Relaxed structures: Mo2Se3Te

In strained Mo2Se3Te, one Se atom in 12 (site 3 of 3) was replaced by N, Sb or Bi. All runs used one cell of 24 atoms, in which the atoms and the lattice normal to the strained plane relaxed.

N substituting for Se (site 3 of 3) in Mo2Se3Te (P3m1), under -1.5% of biaxial strain in the (0001) plane, 1 in 12, spin-polarized, relaxed in PBE+D3(BJ):
{"group": "P3m1", "cell": {"a": 6.562, "c": 13.012}, "sites": [["Mo", "1a", 0, 0, 0.2675], ["Mo", "1b", "1/3", "2/3", 0.7474], ["Mo", "3d", 0.0236, 0.5118, 0.2662], ["Mo", "3d", 0.3331, 0.1665, 0.746], ["N", "1b", "1/3", "2/3", 0.3354], ["Se", "1a", 0, 0, 0.6173], ["Se", "1a", 0, 0, 0.875], ["Se", "3d", 0.0017, 0.5009, 0.6178], ["Se", "3d", 0.3366, 0.1683, 0.3921], ["Se", "3d", 0.5009, 0.0017, 0.8748], ["Te", "1b", "1/3", "2/3", 0.1039], ["Te", "3d", 0.3347, 0.1674, 0.1208]]}

Sb substituting for Se (site 3 of 3) in Mo2Se3Te (P3m1), under -1.5% of biaxial strain in the (0001) plane, 1 in 12, relaxed in PBE+D3(BJ):
{"group": "P3m1", "cell": {"a": 6.562, "c": 13.114}, "sites": [["Mo", "1a", 0, 0, 0.2602], ["Mo", "1b", "1/3", "2/3", 0.7457], ["Mo", "3d", 0.3328, 0.1664, 0.7463], ["Mo", "3d", 0.5006, 0.0011, 0.2581], ["Sb", "1b", "1/3", "2/3", 0.4083], ["Se", "1a", 0, 0, 0.618], ["Se", "1a", 0, 0, 0.8738], ["Se", "3d", 0.0005, 0.5002, 0.8736], ["Se", "3d", 0.3324, 0.1662, 0.3855], ["Se", "3d", 0.5004, 0.0007, 0.6186], ["Te", "1b", "1/3", "2/3", 0.1139], ["Te", "3d", 0.3329, 0.1664, 0.1113]]}

Bi substituting for Se (site 3 of 3) in Mo2Se3Te (P3m1), under -1.5% of biaxial strain in the (0001) plane, 1 in 12, spin-polarized, relaxed in PBE+D3(BJ):
{"group": "P3m1", "cell": {"a": 6.562, "c": 13.305}, "sites": [["Bi", "1b", "1/3", "2/3", 0.413], ["Mo", "1a", 0, 0, 0.2563], ["Mo", "1b", "1/3", "2/3", 0.7484], ["Mo", "3d", 0.3325, 0.1663, 0.7495], ["Mo", "3d", 0.5003, 0.0007, 0.2536], ["Se", "1a", 0, 0, 0.6225], ["Se", "1a", 0, 0, 0.8752], ["Se", "3d", 0.0008, 0.5004, 0.8748], ["Se", "3d", 0.3319, 0.166, 0.3803], ["Se", "3d", 0.5012, 0.0023, 0.6235], ["Te", "1b", "1/3", "2/3", 0.1117], ["Te", "3d", 0.3334, 0.1667, 0.1094]]}
